Relaxed structures from a DFT study of Ni on Si's site in Si (Fd-3m); neutral

They can include metastable forms, forms that only their symmetry keeps from distorting, and reference structures, such as a clean host or a free molecule. Many lattices were held, and may come from another functional.

A supercell with the defect (1 Ni and 63 Si atoms), relaxed in r2SCAN:
64
Lattice="0 0 10.8796 0 -10.8796 0 10.8796 0 0" pbc="T T T"
Ni 0.68 -10.199 0.68
Si 6.119 -10.2 0.681
Si 3.38 -7.5 0.68
Si 8.859 -7.5 0.682
Si 0.68 -4.76 0.681
Si 6.119 -4.76 0.681
Si 3.38 -2.02 0.682
Si 8.859 -2.02 0.68
Si 10.259 -8.9 1.981
Si 4.755 -8.842 2.038
Si 2.037 -6.125 2.038
Si 7.485 -6.126 2.042
Si 4.754 -3.394 2.042
Si 10.202 -3.396 2.038
Si 7.484 -0.678 2.038
Si 1.979 -0.62 1.981
Si 3.38 -10.201 3.381
Si 8.859 -10.199 3.381
Si 0.679 -7.5 3.381
Si 6.12 -7.483 3.398
Si 3.397 -4.76 3.398
Si 8.842 -4.761 3.398
Si 0.68 -2.02 3.381
Si 6.119 -2.038 3.398
Si 2.037 -8.842 4.756
Si 7.485 -8.839 4.755
Si 4.758 -6.121 4.759
Si 10.198 -6.126 4.755
Si 2.041 -3.395 4.755
Si 7.48 -3.399 4.76
Si 4.754 -0.681 4.755
Si 10.202 -0.678 4.756
Si 0.68 -10.2 6.121
Si 6.119 -10.2 6.12
Si 3.397 -7.483 6.121
Si 8.842 -7.483 6.12
Si 0.68 -4.76 6.12
Si 6.119 -4.76 6.121
Si 3.397 -2.038 6.12
Si 8.842 -2.038 6.121
Si 4.754 -8.839 7.486
Si 10.202 -8.842 7.485
Si 2.041 -6.126 7.486
Si 7.481 -6.121 7.482
Si 4.759 -3.399 7.482
Si 10.198 -3.394 7.486
Si 2.037 -0.678 7.485
Si 7.485 -0.681 7.486
Si 6.119 -7.483 8.843
Si 3.397 -4.761 8.843
Si 8.842 -4.76 8.843
Si 6.12 -2.038 8.843
Si 3.38 -10.199 8.86
Si 8.859 -10.201 8.86
Si 0.681 -7.5 8.86
Si 0.679 -2.02 8.86
Si 7.484 -8.842 10.203
Si 4.754 -6.126 10.199
Si 10.202 -6.125 10.203
Si 2.037 -3.396 10.203
Si 7.485 -3.394 10.2
Si 4.755 -0.678 10.203
Si 1.98 -8.9 10.259
Si 10.259 -0.62 10.26

A supercell with the defect (1 Ni and 215 Si atoms), relaxed in r2SCAN:
216
Lattice="0 0 16.3194 0 -16.3194 0 16.3194 0 0" pbc="T T T"
Ni 0.467 -15.625 0.692
Si 6.107 -15.642 0.677
Si 11.58 -15.638 0.681
Si 3.327 -12.977 0.694
Si 8.843 -12.925 0.682
Si 14.318 -12.932 0.725
Si 0.681 -10.2 0.688
Si 6.102 -10.222 0.685
Si 11.562 -10.202 0.689
Si 3.404 -7.481 0.679
Si 8.834 -7.477 0.683
Si 14.28 -7.48 0.68
Si 0.686 -4.762 0.671
Si 6.108 -4.745 0.676
Si 11.577 -4.745 0.677
Si 3.348 -2.006 0.664
Si 8.844 -2.035 0.678
Si 14.35 -1.999 0.657
Si 1.916 -0.565 1.886
Si 4.748 -14.279 2.041
Si 10.21 -14.28 2.04
Si 7.48 -11.564 2.041
Si 12.927 -11.56 2.049
Si 4.763 -8.837 2.042
Si 10.197 -8.836 2.041
Si 15.638 -8.838 2.044
Si 2.04 -6.12 2.036
Si 7.476 -6.104 2.036
Si 12.92 -6.116 2.038
Si 4.732 -3.376 2.024
Si 10.214 -3.385 2.036
Si 15.643 -3.399 2.029
Si 7.477 -0.675 2.035
Si 12.973 -0.655 2.029
Si 15.767 -14.229 2.096
Si 2.034 -11.554 2.059
Si 3.328 -15.625 3.345
Si 0.66 -1.985 3.347
Si 8.843 -15.638 3.394
Si 14.315 -15.595 3.392
Si 6.116 -12.921 3.399
Si 11.562 -12.915 3.405
Si 3.405 -10.194 3.403
Si 8.837 -10.198 3.401
Si 14.275 -10.188 3.41
Si 0.682 -7.478 3.399
Si 6.123 -7.471 3.397
Si 11.555 -7.472 3.399
Si 14.282 -4.756 3.394
Si 3.395 -4.748 3.388
Si 8.843 -4.746 3.392
Si 6.102 -2.029 3.385
Si 11.589 -2.021 3.383
Si 0.671 -12.841 3.48
Si 2.037 -3.364 4.724
Si 7.473 -3.388 4.747
Si 4.721 -0.667 4.723
Si 10.214 -0.673 4.748
Si 2.035 -14.26 4.767
Si 7.48 -14.278 4.755
Si 12.926 -14.27 4.762
Si 4.761 -11.558 4.762
Si 10.197 -11.557 4.762
Si 15.627 -11.507 4.813
Si 2.04 -8.835 4.763
Si 7.478 -8.835 4.76
Si 12.913 -8.829 4.763
Si 4.758 -6.11 4.754
Si 10.195 -6.11 4.756
Si 15.64 -6.115 4.755
Si 12.926 -3.392 4.754
Si 15.636 -0.661 4.754
Si 0.681 -15.632 6.12
Si 6.102 -15.634 6.098
Si 11.561 -15.631 6.119
Si 3.406 -12.916 6.127
Si 8.837 -12.919 6.122
Si 14.275 -12.909 6.132
Si 0.682 -10.171 6.149
Si 6.12 -10.197 6.122
Si 11.558 -10.197 6.123
Si 3.402 -7.474 6.115
Si 8.84 -7.476 6.119
Si 14.28 -7.473 6.121
Si 6.122 -4.753 6.111
Si 11.561 -4.752 6.113
Si 0.677 -4.739 6.098
Si 3.393 -2.029 6.107
Si 8.843 -2.032 6.103
Si 14.282 -2.031 6.115
Si 4.763 -14.277 7.483
Si 10.196 -14.279 7.483
Si 15.638 -14.275 7.482
Si 2.04 -11.556 7.485
Si 7.479 -11.559 7.485
Si 12.913 -11.556 7.491
Si 4.757 -8.838 7.481
Si 10.198 -8.837 7.482
Si 15.636 -8.825 7.494
Si 2.04 -6.11 7.468
Si 7.478 -6.117 7.477
Si 12.917 -6.114 7.477
Si 4.759 -3.394 7.467
Si 10.196 -3.395 7.471
Si 15.639 -3.393 7.474
Si 2.039 -0.675 7.478
Si 7.476 -0.677 7.462
Si 12.918 -0.675 7.476
Si 3.404 -15.64 8.838
Si 8.834 -15.637 8.842
Si 14.28 -15.639 8.839
Si 0.682 -12.92 8.842
Si 6.123 -12.922 8.849
Si 11.554 -12.92 8.847
Si 3.402 -10.204 8.846
Si 8.84 -10.201 8.844
Si 14.28 -10.198 8.846
Si 0.681 -7.479 8.84
Si 6.12 -7.481 8.839
Si 11.562 -7.479 8.84
Si 3.404 -4.759 8.829
Si 8.841 -4.759 8.835
Si 14.281 -4.759 8.835
Si 0.683 -2.04 8.836
Si 6.126 -2.039 8.827
Si 11.557 -2.037 8.833
Si 2.04 -14.284 10.199
Si 7.476 -14.284 10.215
Si 12.92 -14.281 10.203
Si 4.758 -11.565 10.209
Si 10.195 -11.563 10.209
Si 15.64 -11.564 10.204
Si 2.04 -8.851 10.21
Si 7.478 -8.842 10.203
Si 12.917 -8.842 10.206
Si 4.759 -6.122 10.197
Si 10.199 -6.121 10.199
Si 15.638 -6.131 10.189
Si 2.043 -3.405 10.19
Si 7.481 -3.4 10.195
Si 12.915 -3.399 10.192
Si 4.769 -0.682 10.191
Si 10.204 -0.681 10.204
Si 15.64 -0.682 10.195
Si 0.688 -4.788 11.532
Si 3.415 -2.05 11.541
Si 0.686 -15.649 11.557
Si 6.109 -15.644 11.573
Si 11.576 -15.642 11.574
Si 3.395 -12.931 11.571
Si 8.843 -12.927 11.574
Si 14.281 -12.925 11.563
Si 0.677 -10.221 11.581
Si 6.122 -10.208 11.566
Si 11.561 -10.206 11.567
Si 3.404 -7.49 11.56
Si 8.842 -7.484 11.56
Si 14.281 -7.485 11.561
Si 6.124 -4.765 11.555
Si 11.561 -4.761 11.558
Si 8.841 -2.04 11.559
Si 14.282 -2.046 11.552
Si 4.734 -14.295 12.942
Si 10.214 -14.283 12.934
Si 15.643 -14.29 12.919
Si 7.473 -11.572 12.931
Si 12.926 -11.566 12.928
Si 4.759 -8.852 12.925
Si 10.196 -8.848 12.924
Si 15.64 -8.846 12.927
Si 2.043 -6.129 12.915
Si 7.481 -6.125 12.92
Si 12.915 -6.127 12.92
Si 15.632 -3.45 12.869
Si 4.766 -3.405 12.914
Si 10.203 -3.4 12.92
Si 2.052 -0.702 12.897
Si 7.482 -0.681 12.922
Si 12.949 -0.687 12.94
Si 2.037 -11.596 12.955
Si 0.702 -2.125 14.194
Si 3.351 -15.656 14.31
Si 14.347 -15.662 14.317
Si 8.844 -15.642 14.284
Si 0.661 -12.974 14.333
Si 6.103 -12.934 14.29
Si 11.59 -12.937 14.299
Si 3.393 -10.213 14.29
Si 8.844 -10.216 14.287
Si 14.282 -10.206 14.289
Si 0.683 -7.484 14.28
Si 6.125 -7.492 14.281
Si 11.557 -7.486 14.282
Si 3.414 -4.777 14.27
Si 8.841 -4.761 14.279
Si 14.282 -4.767 14.273
Si 6.121 -2.042 14.277
Si 11.568 -2.039 14.281
Si 7.477 -14.285 15.645
Si 10.214 -11.571 15.646
Si 7.476 -8.857 15.642
Si 2.039 -8.842 15.645
Si 12.919 -8.844 15.645
Si 4.769 -6.128 15.637
Si 10.204 -6.115 15.639
Si 15.64 -6.124 15.638
Si 2.051 -3.421 15.618
Si 7.482 -3.397 15.638
Si 12.95 -3.378 15.633
Si 4.752 -0.688 15.631
Si 10.211 -0.676 15.644
Si 15.841 -0.724 15.591
Si 1.918 -14.437 15.749
Si 12.973 -14.291 15.664
Si 4.721 -11.597 15.652
Si 15.637 -11.567 15.659

A supercell with the defect (1 Ni and 63 Si atoms), relaxed in HSE06 with r2SCAN's correction to the forces for the k-mesh:
64
Lattice="0 0 10.8634 0 -10.8634 0 10.8634 0 0" pbc="T T T"
Ni 0.939 -10.447 0.568
Si 8.969 -7.611 0.645
Si 3.328 -7.519 0.648
Si 8.877 -1.97 0.647
Si 6.104 -10.176 0.68
Si 6.115 -4.757 0.676
Si 0.67 -4.746 0.68
Si 3.255 -1.897 0.739
Si 10.467 -9.108 1.91
Si 4.716 -8.834 2.029
Si 7.53 -6.172 2.007
Si 2.044 -6.11 2.022
Si 10.193 -3.357 2.029
Si 4.7 -3.342 2.034
Si 7.468 -0.686 2.021
Si 1.868 -0.509 2.354
Si 8.91 -10.247 3.34
Si 0.742 -7.551 3.34
Si 6.116 -7.481 3.359
Si 3.396 -4.754 3.389
Si 8.839 -4.757 3.359
Si 6.112 -2.038 3.389
Si 3.457 -10.17 3.506
Si 0.666 -2.099 3.505
Si 7.503 -8.836 4.693
Si 4.769 -6.105 4.738
Si 10.194 -6.145 4.693
Si 7.463 -3.411 4.737
Si 2.07 -8.803 4.81
Si 2.052 -3.428 4.792
Si 4.786 -0.694 4.792
Si 10.161 -0.711 4.81
Si 0.671 -10.177 6.114
Si 6.136 -10.186 6.097
Si 8.818 -7.46 6.066
Si 3.418 -7.426 6.138
Si 0.68 -4.778 6.097
Si 6.105 -4.747 6.111
Si 8.784 -2.059 6.137
Si 3.403 -2.045 6.128
Si 10.158 -8.8 7.434
Si 4.761 -8.809 7.479
Si 2.045 -6.064 7.472
Si 7.463 -6.105 7.459
Si 4.749 -3.391 7.495
Si 10.167 -3.403 7.478
Si 2.03 -0.672 7.463
Si 7.421 -0.687 7.472
Si 3.344 -10.159 8.835
Si 8.777 -10.167 8.755
Si 0.662 -7.42 8.756
Si 6.11 -7.449 8.837
Si 8.807 -4.752 8.837
Si 0.653 -1.987 8.834
Si 3.374 -4.714 8.864
Si 6.072 -2.017 8.864
Si 1.847 -8.808 10.153
Si 7.465 -8.827 10.174
Si 4.721 -6.113 10.192
Si 10.185 -6.107 10.174
Si 7.471 -3.363 10.192
Si 2 -3.333 10.215
Si 4.691 -0.643 10.215
Si 10.166 -0.489 10.151

A supercell with the defect (1 Ni and 63 Si atoms), relaxed in HSE06 with r2SCAN's correction to the forces for the k-mesh:
64
Lattice="0 0 10.8634 0 -10.8634 0 10.8634 0 0" pbc="T T T"
Ni 0.68 -10.185 0.678
Si 6.112 -10.185 0.678
Si 3.378 -7.488 0.68
Si 8.846 -7.488 0.676
Si 0.68 -4.754 0.678
Si 6.112 -4.754 0.678
Si 3.378 -2.02 0.676
Si 8.846 -2.02 0.68
Si 10.235 -8.877 1.986
Si 4.749 -8.827 2.036
Si 2.034 -6.112 2.036
Si 7.473 -6.115 2.039
Si 4.746 -3.388 2.039
Si 10.185 -3.391 2.036
Si 7.47 -0.676 2.036
Si 1.984 -0.626 1.986
Si 3.378 -10.183 3.376
Si 8.846 -10.188 3.376
Si 0.682 -7.488 3.376
Si 6.112 -7.472 3.392
Si 3.394 -4.753 3.392
Si 8.83 -4.754 3.392
Si 0.678 -2.02 3.376
Si 6.111 -2.036 3.392
Si 7.473 -8.824 4.748
Si 10.182 -6.115 4.748
Si 2.037 -3.388 4.748
Si 4.746 -0.679 4.748
Si 2.034 -8.827 4.751
Si 4.751 -6.11 4.753
Si 7.468 -3.393 4.753
Si 10.185 -0.676 4.751
Si 0.68 -10.185 6.11
Si 6.112 -10.185 6.11
Si 3.394 -7.472 6.11
Si 8.83 -7.472 6.109
Si 0.68 -4.754 6.11
Si 6.112 -4.754 6.11
Si 3.394 -2.036 6.109
Si 8.83 -2.036 6.11
Si 4.746 -8.824 7.475
Si 10.185 -8.827 7.472
Si 2.037 -6.115 7.475
Si 7.468 -6.11 7.47
Si 4.751 -3.393 7.47
Si 10.182 -3.388 7.475
Si 2.034 -0.676 7.472
Si 7.473 -0.679 7.475
Si 3.378 -10.188 8.844
Si 8.846 -10.183 8.844
Si 0.678 -7.488 8.844
Si 6.111 -7.472 8.828
Si 3.394 -4.754 8.828
Si 8.83 -4.753 8.828
Si 0.682 -2.02 8.844
Si 6.112 -2.036 8.828
Si 1.984 -8.877 10.237
Si 7.47 -8.827 10.187
Si 4.746 -6.115 10.184
Si 10.185 -6.112 10.187
Si 2.034 -3.391 10.187
Si 7.473 -3.388 10.184
Si 4.749 -0.676 10.187
Si 10.235 -0.626 10.237

A supercell with the defect (1 Ni and 63 Si atoms), relaxed in PBEsol with r2SCAN's correction to the forces for the k-mesh:
64
Lattice="0 0 10.8716 0 -10.8716 0 10.8716 0 0" pbc="T T T"
Ni 0.96 -10.332 0.399
Si 8.928 -7.539 0.621
Si 6.109 -10.192 0.688
Si 3.457 -7.359 0.706
Si 6.146 -4.779 0.685
Si 0.672 -4.749 0.687
Si 8.791 -2.1 0.676
Si 3.348 -2.032 0.723
Si 10.517 -8.989 1.713
Si 4.725 -8.841 2.035
Si 7.522 -6.18 2.025
Si 1.867 -0.685 2.05
Si 7.48 -0.691 2.031
Si 2.07 -6.049 2.073
Si 4.777 -3.394 2.058
Si 10.173 -3.415 2.058
Si 8.999 -10.227 3.231
Si 0.738 -7.539 3.303
Si 3.347 -10.226 3.356
Si 6.13 -7.509 3.386
Si 8.833 -4.794 3.398
Si 0.683 -2.1 3.44
Si 6.122 -2.026 3.419
Si 3.429 -4.725 3.454
Si 7.544 -8.874 4.686
Si 10.205 -6.18 4.709
Si 2.046 -8.853 4.754
Si 4.776 -6.142 4.769
Si 2.051 -3.394 4.814
Si 7.473 -3.412 4.758
Si 4.732 -0.675 4.761
Si 10.199 -0.691 4.751
Si 0.671 -10.192 6.121
Si 6.115 -10.188 6.115
Si 3.395 -7.488 6.123
Si 8.845 -7.509 6.101
Si 0.674 -4.779 6.085
Si 6.107 -4.756 6.124
Si 8.812 -2.025 6.108
Si 3.374 -1.991 6.165
Si 2.056 -6.076 7.446
Si 10.196 -8.841 7.505
Si 7.462 -6.142 7.455
Si 4.752 -3.369 7.479
Si 10.172 -3.394 7.454
Si 7.469 -0.674 7.498
Si 1.992 -0.649 7.548
Si 4.68 -8.851 7.551
Si 6.107 -7.488 8.835
Si 0.652 -7.358 8.773
Si 3.4 -4.73 8.831
Si 8.777 -4.725 8.802
Si 8.875 -10.226 8.883
Si 0.636 -2.032 8.883
Si 6.066 -1.991 8.856
Si 3.21 -10.129 9.02
Si 7.476 -8.852 10.185
Si 4.784 -6.076 10.174
Si 10.158 -6.049 10.161
Si 2.027 -3.391 10.204
Si 7.416 -3.394 10.179
Si 4.682 -0.649 10.239
Si 1.822 -8.496 10.408
Si 10.18 -0.684 10.364

A supercell with the defect (1 Ni and 63 Si atoms), relaxed in PBEsol with r2SCAN's correction to the forces for the k-mesh:
64
Lattice="0 0 10.8716 0 -10.8716 0 10.8716 0 0" pbc="T T T"
Ni 0.68 -10.193 0.679
Si 6.116 -10.193 0.679
Si 3.375 -7.498 0.674
Si 8.857 -7.498 0.683
Si 0.68 -4.757 0.679
Si 6.116 -4.757 0.679
Si 3.375 -2.016 0.683
Si 8.857 -2.016 0.674
Si 10.263 -8.904 1.967
Si 4.749 -8.835 2.036
Si 2.034 -6.121 2.036
Si 7.48 -6.121 2.04
Si 4.749 -3.39 2.04
Si 10.194 -3.39 2.036
Si 7.48 -0.675 2.036
Si 1.966 -0.607 1.967
Si 3.375 -10.197 3.374
Si 8.857 -10.188 3.374
Si 0.676 -7.498 3.374
Si 6.116 -7.478 3.393
Si 3.395 -4.757 3.393
Si 8.837 -4.758 3.393
Si 0.685 -2.016 3.374
Si 6.116 -2.036 3.393
Si 2.034 -8.835 4.751
Si 7.48 -8.832 4.751
Si 4.754 -6.116 4.756
Si 10.191 -6.121 4.751
Si 2.038 -3.39 4.751
Si 7.475 -3.395 4.756
Si 4.749 -0.679 4.751
Si 10.194 -0.675 4.751
Si 0.68 -10.193 6.114
Si 6.116 -10.193 6.114
Si 3.395 -7.478 6.115
Si 8.837 -7.478 6.114
Si 0.68 -4.757 6.114
Si 6.116 -4.757 6.114
Si 3.395 -2.036 6.114
Si 8.837 -2.036 6.115
Si 4.749 -8.832 7.481
Si 10.194 -8.835 7.482
Si 2.038 -6.121 7.481
Si 7.475 -6.116 7.476
Si 4.754 -3.395 7.476
Si 10.191 -3.39 7.481
Si 2.034 -0.675 7.482
Si 7.48 -0.679 7.481
Si 6.116 -7.478 8.836
Si 3.395 -4.758 8.836
Si 8.837 -4.757 8.836
Si 6.116 -2.036 8.836
Si 3.375 -10.188 8.855
Si 8.857 -10.197 8.855
Si 0.685 -7.498 8.855
Si 0.676 -2.016 8.855
Si 7.48 -8.835 10.196
Si 4.749 -6.121 10.193
Si 10.194 -6.121 10.196
Si 2.034 -3.39 10.196
Si 7.48 -3.39 10.193
Si 4.749 -0.675 10.196
Si 1.966 -8.904 10.265
Si 10.263 -0.607 10.265
